Relaxed structures: Ta2O5

In Ta2O5, every O atom was replaced by S or Se. Each began in the structure of Ta2O5, and the atoms and the lattice relaxed within its symmetry.

Ta2Se5 (Cmmm), unstable to distortion according to a learned potential, relaxed in PBEsol:
{"group": "Cmmm", "cell": {"a": 5.096, "b": 15.263, "c": 4.953}, "sites": [["Se", "2a", 0, 0, 0], ["Se", "4i", 0, 0.333, 0], ["Se", "4j", 0, 0.1658, 0.5], ["Ta", "4i", 0, 0.1608, 0]]}
